Relaxed structures: InAl5P4As2

One point defect at a time was put into InAl5P4As2: P vacancy (site 2 of 4); P vacancy (site 3 of 4). The perfect cell has 24 atoms. Its lattice was held, and the atoms relaxed.

InAl5P4As2 (Pm), relaxed in r2SCAN (VASP):
{"group": "Pm", "cell": {"a": 6.871, "b": 3.966, "c": 9.711, "beta": 90.01}, "sites": [["Al", "1a", 0.3362, 0, 0.3269], ["Al", "1a", 0.6666, 0, 0.6595], ["Al", "1a", 0.996, 0, 0.0127], ["Al", "1b", 0.5036, 0.5, 0.0056], ["Al", "1b", 0.8308, 0.5, 0.3336], ["As", "1a", 0.6673, 0, 0.9143], ["As", "1b", 0.1658, 0.5, 0.9314], ["In", "1b", 0.1661, 0.5, 0.6624], ["P", "1a", 0.349, 0, 0.5696], ["P", "1a", 0.9984, 0, 0.2576], ["P", "1b", 0.5022, 0.5, 0.2493], ["P", "1b", 0.8179, 0.5, 0.5772]]}

InAl5P4As2 (Pm), relaxed in PBEsol (VASP):
{"group": "Pm", "cell": {"a": 6.864, "b": 3.965, "c": 9.704, "beta": 90.02}, "sites": [["Al", "1a", 0.336, 0, 0.6732], ["Al", "1a", 0.6668, 0, 0.3408], ["Al", "1a", 0.9959, 0, 0.9871], ["Al", "1b", 0.5038, 0.5, 0.9941], ["Al", "1b", 0.8309, 0.5, 0.6665], ["As", "1a", 0.6672, 0, 0.086], ["As", "1b", 0.1658, 0.5, 0.0692], ["In", "1b", 0.1662, 0.5, 0.3379], ["P", "1a", 0.3483, 0, 0.4302], ["P", "1a", 0.9984, 0, 0.7421], ["P", "1b", 0.5021, 0.5, 0.7502], ["P", "1b", 0.8185, 0.5, 0.4227]]}

A neutral P vacancy (site 2 of 4) in InAl5P4As2 (Pm), 24-atom cell, relaxed in r2SCAN (VASP):
23
Lattice="-6.8708 -3.9659 -0.0005 6.8708 -3.9659 0.0005 0.0007 3.9659 9.7108" pbc="T T T"
Al -3.432 -5.944 0.01
Al -3.432 -1.988 0.01
Al 0.015 -3.966 0.08
Al 0.112 0 0.56
P -3.452 -1.994 2.384
P 3.419 -1.971 2.385
P -0.002 -3.966 2.451
Al 1.148 -5.955 3.124
Al 1.148 -1.977 3.124
Al -2.305 -3.966 3.169
Al 4.45 -3.966 3.193
P -2.396 -3.966 5.525
P -5.646 -2.004 5.517
P 1.225 -1.962 5.517
P -2.387 0 5.569
Al 2.249 -3.966 6.367
Al 2.28 0 6.367
In -1.127 -2.011 6.483
In 5.744 -1.955 6.483
As 2.291 0 8.846
As -4.625 0 8.905
As -1.076 -2.065 9.123
As -1.076 2.065 9.123

A neutral P vacancy (site 2 of 4) in InAl5P4As2 (Pm), 24-atom cell, relaxed in PBEsol (VASP):
23
Lattice="-6.8645 -3.9652 0.001 6.8645 -3.9652 -0.001 -0.0014 3.9652 9.7037" pbc="T T T"
Al -3.423 -5.94 0.004
Al -3.423 -1.99 0.004
Al 0.01 -3.965 0.075
Al 0.133 0 0.621
P -0.001 -3.965 2.447
P -3.452 -1.996 2.383
P 3.413 -1.969 2.382
Al 1.127 -5.981 3.1
Al 1.127 -1.949 3.1
Al -2.3 -3.965 3.164
Al 4.445 -3.965 3.198
P -2.39 -3.965 5.524
P -5.649 -2.008 5.499
P 1.215 -1.957 5.498
P -2.378 0 5.581
Al 2.236 -3.965 6.35
Al 2.273 0 6.36
In -1.123 -2.016 6.484
In 5.742 -1.949 6.483
As 2.286 0 8.837
As -4.634 0 8.897
As -1.062 -2.085 9.123
As -1.062 2.085 9.123

A neutral P vacancy (site 3 of 4) in InAl5P4As2 (Pm), 24-atom cell, relaxed in r2SCAN (VASP):
23
Lattice="-6.8708 -3.9659 -0.0005 6.8708 -3.9659 0.0005 0.0007 3.9659 9.7108" pbc="T T T"
Al -3.41 -5.919 0.082
Al -0.028 -3.966 0.06
Al -3.41 -2.013 0.082
Al 0.016 0 0.114
P 0.059 -3.966 2.503
P -3.391 -2.003 2.484
P 3.479 -1.963 2.485
P 0.033 0 2.5
Al -2.218 -3.966 3.23
Al -2.272 0 3.243
Al -5.67 -2.004 3.261
Al 1.201 -1.962 3.262
P -5.636 -1.96 5.628
P 1.235 -2.006 5.628
P -2.309 0 5.587
In -1.316 -2.314 6.237
In 5.555 -1.652 6.238
Al -4.513 0 6.406
Al 2.067 0 6.516
As -1.14 -2.014 8.936
As -4.575 0 8.898
As -1.14 2.014 8.936
As 2.3 0 8.966

A neutral P vacancy (site 3 of 4) in InAl5P4As2 (Pm), 24-atom cell, relaxed in PBEsol (VASP):
23
Lattice="-6.8645 -3.9652 0.001 6.8645 -3.9652 -0.001 -0.0014 3.9652 9.7037" pbc="T T T"
Al -3.403 -5.911 0.093
Al -0.034 -3.965 0.055
Al -3.403 -2.02 0.093
Al 0.012 0 0.113
P 0.055 -3.965 2.5
P -3.381 -2.012 2.495
P 3.484 -1.953 2.494
P 0.03 0 2.498
Al -2.274 0 3.238
Al -2.208 -3.965 3.295
Al -5.664 -2.002 3.253
Al 1.201 -1.963 3.252
P -5.644 -1.958 5.623
P 1.221 -2.007 5.622
P -2.3 0 5.586
In -1.322 -2.317 6.215
In 5.543 -1.648 6.214
Al -4.511 0 6.397
Al 2.076 0 6.51
As -1.142 -2.016 8.905
As -4.576 0 8.888
As -1.142 2.016 8.905
As 2.301 0 8.97
